Sr4MoCr3O12 (P4/mmm)

The starting structure is that of Sr4MoFe3O12 (P4/mmm), with Fe replaced by Cr.

VASP relaxed the atoms and the lattice in PBE+U, with PBE PAW potentials (O, Cr_pv, Sr_sv, Mo_pv), a 520 eV cutoff, Gaussian smearing of 0.05 eV, U = 3.7 eV on Cr d, U = 4.38 eV on Mo d and 4×4×3 k-points along the computed cell's own vectors. r2SCAN was run once at that geometry, with no U, from the same starting spins. Its potential for Cr has the 3p shell in the core. The spins are collinear and spin–orbit coupling is left out, so no moment has an orbital part. An atom's moment is the part within a sphere round it, so the atoms' moments needn't add up to the cell's. In a test, such moments on V to Ni lay typically 0.2 to 0.4 μB from measured ordered moments. In a test, a search of spin orders like the one below ended with antiparallel spins for three in four known antiferromagnets, and with parallel ones for seven in eight ferromagnets.

Computing times, on virtual CPUs of a shared server
Method | k-points | Work | Runs | Total CPU time
PBE+U (VASP) | 4×4×3 | 1 cell of 20 atoms, relaxed | 6 | 59 min
r2SCAN (VASP) | 4×4×3 | 1 cell of 20 atoms, fixed geometry | 1 | 29 min
A total includes any relaxation, mostly from another method's geometry, and further runs for band edges, spin states, other properties or references, whose cells and meshes can differ.

The PBE+U formation energy is against the pure elements, each relaxed by the same method but with no U on Cr or Mo. It includes the fitted corrections of Wang et al. (2021) that the Materials Project uses: −0.687 eV for each O, −1.999 eV for each Cr and −3.202 eV for each Mo. In a test on known compounds, such values lay typically 0.05 eV per atom from measured enthalpies, and over 0.18 in one case of ten. It doesn't show whether the crystal is stable against other compounds.

Property | Method and value
Net spin moment of the 20-atom cell | PBE+U gives 2.00 μB, r2SCAN gives 2.21 μB
Formation energy | PBE+U gives −2.706 eV/atom
Volume | PBE+U gives 12.21 Å³ per atom

In PBE+U the state given has antiparallel spins that don't cancel, and a gap at the computed k-points. Its spins started with sizes of 4 μB on Cr. The crystal was first relaxed from a start with parallel spins, and two other patterns of signs were then tried at that geometry. The lower lay 55 meV per atom of Cr below the first state, so it was relaxed in its turn and is the one given. The first had parallel spins, with a net moment of 8.00 μB for this cell. An order that wasn't tried may lie lower. The relaxation kept the symmetry of the atoms and their starting spins. Any distortions of under 0.02 Å were then averaged out.

The crystal is tetragonal, P4/mmm (No. 123), with a = 5.542 Å, c = 7.950 Å. These and the sites are of the conventional cell, and the computed one has 20 atoms.

Element | Site | Position | Spin moment in PBE+U (μB) | Spin moment in r2SCAN (μB)
O | 2g | 0, 0, 0.2448 | 0.00 | 0.01
O | 2h | 1/2, 1/2, 0.2487 | 0.02 | 0.02
O | 4k | 0.2421, 0.2421, 1/2 | −0.01 | −0.01
O | 4j | 0.2431, 0.2431, 0 | 0.00 | 0.00
Cr | 1d | 1/2, 1/2, 1/2 | −2.85 | −2.66
Cr | 1b | 0, 0, 1/2 | 1.99 | 2.07
Cr | 1c | 1/2, 1/2, 0 | 2.83 | 2.65
Sr | 4i | 0, 1/2, 0.2643 | 0.00 | 0.00
Mo | 1a | 0, 0, 0 | −0.01 | 0.02